Relaxed structures: Hg7ZnTe8

In Hg7ZnTe8, one Hg atom in 14 (site 2 of 4) was replaced by Al or Au. All runs used one cell of 32 atoms, in which the atoms and the lattice relaxed.

Hg7ZnTe8 (Amm2), relaxed in r2SCAN:
{"group": "Amm2", "cell": {"a": 4.602, "b": 18.412, "c": 13.048}, "sites": [["Hg", "2b", 0.5, 0, 0.123], ["Hg", "4d", 0, 0.122, 0.3825], ["Hg", "4d", 0, 0.1226, 0.8673], ["Hg", "4e", 0.5, 0.2483, 0.1254], ["Te", "2a", 0, 0, 0.2501], ["Te", "2a", 0, 0, 0.7346], ["Te", "4d", 0, 0.2463, 0.2527], ["Te", "4e", 0.5, 0.1195, 0.5104], ["Te", "4e", 0.5, 0.1247, 0.9953], ["Zn", "2b", 0.5, 0, 0.6252]]}

Hg7ZnTe8 (Amm2), relaxed in PBEsol:
{"group": "Amm2", "cell": {"a": 4.563, "b": 18.242, "c": 12.913}, "sites": [["Hg", "2b", 0.5, 0, 0.1231], ["Hg", "4d", 0, 0.1223, 0.3822], ["Hg", "4d", 0, 0.1227, 0.8677], ["Hg", "4e", 0.5, 0.2486, 0.1253], ["Te", "2a", 0, 0, 0.2501], ["Te", "2a", 0, 0, 0.7349], ["Te", "4d", 0, 0.2465, 0.2526], ["Te", "4e", 0.5, 0.1196, 0.51], ["Te", "4e", 0.5, 0.1247, 0.9954], ["Zn", "2b", 0.5, 0, 0.6255]]}

Hg7ZnTe8 (Amm2), relaxed in HSE06:
{"group": "Amm2", "cell": {"a": 4.604, "b": 18.392, "c": 13.003}, "sites": [["Hg", "2b", 0.5, 0, 0.1233], ["Hg", "4d", 0, 0.1224, 0.3816], ["Hg", "4d", 0, 0.1229, 0.8684], ["Hg", "4e", 0.5, 0.2486, 0.1255], ["Te", "2a", 0, 0, 0.25], ["Te", "2a", 0, 0, 0.7364], ["Te", "4d", 0, 0.2468, 0.2522], ["Te", "4e", 0.5, 0.12, 0.509], ["Te", "4e", 0.5, 0.1247, 0.9958], ["Zn", "2b", 0.5, 0, 0.6252]]}

Al substituting for Hg (site 2 of 4) in Hg7ZnTe8 (Amm2), 1 in 14, relaxed in r2SCAN:
32
Lattice="-9.1807 0 0 4.5903 -9.2049 6.5273 -4.5903 9.2112 6.5362" pbc="T T T"
Hg -4.593 -2.331 1.686
Hg 0.002 -2.331 1.686
Hg -9.151 2.221 1.778
Hg -4.621 2.221 1.778
Te -9.068 4.67 3.341
Te -4.704 4.67 3.341
Te -4.587 -0.071 3.447
Te -0.004 -0.071 3.447
Hg -2.295 -4.635 4.856
Zn -2.295 -0.054 4.872
Zn -6.886 -0.025 4.864
Al -6.886 4.627 4.865
Hg 2.295 -4.603 4.972
Hg -11.476 4.633 5.009
Te -6.886 2.329 6.254
Te -2.295 -2.227 6.396
Te -2.295 2.152 6.358
Te -6.886 6.776 6.448
Te -6.886 -2.168 6.469
Te -2.295 -6.879 6.607
Te -11.476 6.975 6.553
Te 2.295 -6.891 6.674
Hg -9.181 2.3 8.034
Hg -4.59 2.3 8.034
Hg -4.551 -2.212 8.109
Hg -0.039 -2.212 8.109
Te -9.185 0.059 9.776
Te -4.586 0.059 9.776
Te -9.207 4.529 9.774
Te -4.564 4.529 9.774
Hg -6.886 0.092 11.42
Hg -2.295 0.08 11.46

Al substituting for Hg (site 2 of 4) in Hg7ZnTe8 (Amm2), 1 in 14, relaxed in PBEsol:
32
Lattice="-9.0963 0 0 4.5482 -9.1196 6.4535 -4.5482 9.1313 6.4699" pbc="T T T"
Hg -4.547 -2.295 1.668
Hg -0.001 -2.295 1.668
Hg -9.069 2.21 1.754
Hg -4.575 2.21 1.754
Te -8.999 4.627 3.296
Te -4.646 4.627 3.296
Te -4.544 -0.061 3.409
Te -0.004 -0.061 3.409
Hg -2.274 -4.586 4.815
Zn -6.822 -0.028 4.815
Zn -2.274 -0.047 4.821
Al -6.822 4.588 4.822
Hg 2.274 -4.567 4.903
Hg -11.37 4.588 4.94
Te -6.822 2.293 6.204
Te -2.274 -2.204 6.333
Te -2.274 2.14 6.3
Te -6.822 -2.162 6.395
Te -6.822 6.742 6.394
Te -2.274 -6.82 6.529
Te -11.37 6.903 6.489
Te 2.274 -6.833 6.587
Hg -4.515 -2.196 8.023
Hg -0.033 -2.196 8.023
Hg -9.094 2.289 7.953
Hg -4.55 2.289 7.953
Te -9.096 0.061 9.67
Te -4.548 0.061 9.67
Te -9.117 4.5 9.672
Te -4.527 4.5 9.672
Hg -6.822 0.078 11.306
Hg -2.274 0.074 11.326

Al substituting for Hg (site 2 of 4) in Hg7ZnTe8 (Amm2), 1 in 14, relaxed in HSE06:
32
Lattice="-9.1883 0 0 4.5941 -9.2011 6.5212 -4.5941 9.206 6.528" pbc="T T T"
Hg -4.602 -2.329 1.681
Hg 0.008 -2.329 1.681
Hg -9.159 2.229 1.753
Hg -4.623 2.229 1.753
Te -9.074 4.66 3.335
Te -4.708 4.66 3.335
Te -4.588 -0.061 3.422
Te -0.006 -0.061 3.422
Hg -2.297 -4.625 4.875
Hg 2.297 -4.606 4.947
Zn -6.891 -0.026 4.859
Zn -2.297 -0.047 4.869
Al -6.891 4.621 4.863
Hg -11.485 4.623 4.979
Te -6.891 2.34 6.273
Te -2.297 -2.227 6.411
Te -2.297 2.171 6.368
Te -6.891 6.772 6.443
Te -6.891 -2.188 6.476
Te -11.485 6.951 6.545
Te -2.297 -6.885 6.59
Te 2.297 -6.898 6.647
Hg -9.198 2.309 8.038
Hg -4.585 2.309 8.038
Hg -4.557 -2.214 8.109
Hg -0.037 -2.214 8.109
Te -9.183 0.059 9.768
Te -4.6 0.059 9.768
Te -9.202 4.537 9.773
Te -4.581 4.537 9.773
Hg -6.891 0.066 11.418
Hg -2.297 0.061 11.423

Au substituting for Hg (site 2 of 4) in Hg7ZnTe8 (Amm2), 1 in 14, relaxed in r2SCAN:
32
Lattice="-9.1085 0 0 4.5542 -9.1688 6.536 -4.5542 9.1707 6.5387" pbc="T T T"
Hg -4.503 -2.223 1.716
Hg -0.051 -2.223 1.716
Hg -9.106 2.311 1.751
Hg -4.556 2.311 1.751
Te -9.108 0.018 3.457
Te -4.555 0.018 3.457
Hg -2.277 -4.617 4.907
Hg 2.277 -4.605 4.892
Zn -6.831 0.022 4.913
Zn -2.277 0.017 4.899
Hg -11.386 4.612 4.86
Au -6.831 4.582 4.903
Te -6.831 2.262 6.34
Te -6.831 -2.186 6.413
Te -2.277 -2.186 6.403
Te -2.277 2.204 6.407
Te -6.831 6.775 6.526
Te -2.277 -6.899 6.586
Te 2.277 -6.875 6.599
Te -11.386 6.866 6.603
Hg -4.554 -2.282 8.102
Hg 0 -2.282 8.102
Hg -9.063 2.23 8.062
Hg -4.599 2.23 8.062
Te -4.466 -4.51 9.838
Te -0.089 -4.51 9.838
Te -4.539 -0.002 9.803
Te -0.016 -0.002 9.803
Te -9.105 4.525 9.752
Te -4.557 4.525 9.752
Hg -6.831 -0.037 11.452
Hg -2.277 -0.043 11.528

Au substituting for Hg (site 2 of 4) in Hg7ZnTe8 (Amm2), 1 in 14, relaxed in PBEsol:
32
Lattice="-9.0276 0 0 4.5138 -9.0845 6.4711 -4.5138 9.0866 6.4741" pbc="T T T"
Hg -4.469 -2.209 1.696
Hg -0.045 -2.209 1.696
Hg -9.028 2.287 1.73
Hg -4.514 2.287 1.73
Te -9.026 0.016 3.418
Te -4.515 0.016 3.418
Hg 2.257 -4.555 4.846
Zn -2.257 0.016 4.846
Hg -11.285 4.567 4.813
Hg -2.257 -4.568 4.859
Zn -6.771 0.025 4.863
Au -6.771 4.546 4.863
Te -2.257 -2.167 6.344
Te -6.771 2.249 6.281
Te -2.257 2.187 6.346
Te -6.771 -2.166 6.352
Te -2.257 -6.832 6.521
Te 2.257 -6.809 6.529
Te -6.771 6.718 6.461
Te -11.284 6.803 6.533
Hg -4.515 -2.267 8.025
Hg 0.001 -2.267 8.025
Hg -8.987 2.209 7.986
Hg -4.554 2.209 7.986
Te -4.424 -4.473 9.744
Te -0.09 -4.473 9.744
Te -4.5 -0.006 9.705
Te -0.014 -0.006 9.705
Te -9.025 4.483 9.656
Te -4.517 4.483 9.656
Hg -6.771 -0.028 11.341
Hg -2.257 -0.034 11.406

Au substituting for Hg (site 2 of 4) in Hg7ZnTe8 (Amm2), 1 in 14, relaxed in HSE06:
32
Lattice="-9.1504 0 0 4.5752 -9.1397 6.5051 -4.5752 9.1368 6.5011" pbc="T T T"
Hg -4.532 -2.223 1.682
Hg -0.043 -2.223 1.682
Hg -9.154 2.303 1.732
Hg -4.571 2.303 1.732
Te -9.15 0.012 3.424
Te -4.576 0.012 3.424
Hg -11.438 4.592 4.788
Hg -2.288 -4.593 4.879
Hg 2.288 -4.587 4.861
Zn -6.863 0.022 4.888
Zn -2.288 0.013 4.877
Au -6.863 4.569 4.896
Te -6.863 2.254 6.339
Te -6.863 -2.193 6.395
Te -2.288 -2.191 6.398
Te -2.288 2.211 6.388
Te -6.863 6.772 6.502
Te -2.288 -6.867 6.558
Te 2.288 -6.853 6.559
Te -11.438 6.836 6.558
Hg -9.112 2.222 8.016
Hg -4.614 2.222 8.016
Hg -4.582 -2.292 8.074
Hg 0.007 -2.292 8.074
Te -9.147 4.513 9.71
Te -4.578 4.513 9.71
Te -4.49 -4.509 9.792
Te -0.086 -4.509 9.792
Te -4.565 -0.005 9.756
Te -0.01 -0.005 9.756
Hg -6.863 -0.031 11.398
Hg -2.288 -0.042 11.446
